Monoclinic Ba2S5O from first principles

Ba2S5O was derived from BaO3 (Aea2) by replacing 83.3% of the O by S in an ordered pattern.

Method
VASP relaxed the cell in HSE06, with PBE PAW potentials (O, S, Ba_sv_GW), a 520 eV cutoff, Gaussian smearing of 0.02 eV, 25% exact exchange screened at 0.2 1/Å, and energies, forces and stresses corrected to twice the k-points along each axis by r2SCAN's change. That geometry also served for the hybrid DD-PBE0 (VASP). A copy was also relaxed with r2SCAN (VASP).

Computing times, on virtual CPUs of a shared AMD EPYC server
Method | k-points | One run
HSE06 (VASP) | 3×3×3 | 7 min on 6 CPUs
r2SCAN (VASP) | 5×6×6 | 4.2 min on 2 CPUs
DD-PBE0 (VASP) | 3×3×3 | 2.2 min on 8 CPUs
One run is the wall time to compute the 8-atom cell from scratch, at fixed geometry with those k-points, plus any analysis of its bands, orbitals and charges, which differs between methods. One run of DD-PBE0 (VASP) leaves out the run for its permittivity. Semilocal runs correct the energies, forces and stresses of HSE06 (VASP) for a coarse k-mesh, and a single run's time leaves them out.

A machine-learned potential finds that this structure, once disturbed, distorts and gains at least 9 meV per atom. The DD-PBE0 k-mesh misses a band edge, which was reached by a step of 0.53 eV along the r2SCAN bands. The formation energy's elemental references include the S8 molecule. DD-PBE0 is a dielectric-dependent global hybrid on PBE, whose share of exact exchange is 1/ε∞. By the cell's electronic permittivity in PBEsol, 1/ε∞ is 21.6%. The HSE06 k-mesh is coarse, which can put its gap about 0.05 eV off.

Properties
Property | Method and value
Band gap (eV) | HSE06 gives 1.96, r2SCAN gives 0.99, DD-PBE0 gives 2.46
Formation energy (eV/atom) | HSE06 gives −1.146, r2SCAN gives −1.220
Volume per atom (Å³) | HSE06 gives 28.53, r2SCAN gives 27.94
Harmonic-mean electron mass (m_e) | r2SCAN gives 0.971

In HSE06 the gap is direct. Local-orbital LDA in the program SIESTA has no result, as it relaxes the crystal to another structure. The machine-learned potential MACE-MPA-0 has no result, as it relaxes the crystal to another structure.

Stability
At 0 K, PBEsol in the program VASP finds it unstable, with imaginary vibration at the zone centre (down to 34i cm⁻¹).

Structure
The crystal is monoclinic, C2 (No. 5), with a = 8.221 Å, b = 7.294 Å, c = 7.613 Å, β = 90.3°. Its sites are O 2a (0, 0.525, 0); S 2b (0, 0.050, 1/2), 4c (0.369, 0.895, 0.121), 4c (0.345, 0.383, 0.362); Ba 2a (0, 0.999, 0), 2b (0, 0.509, 1/2).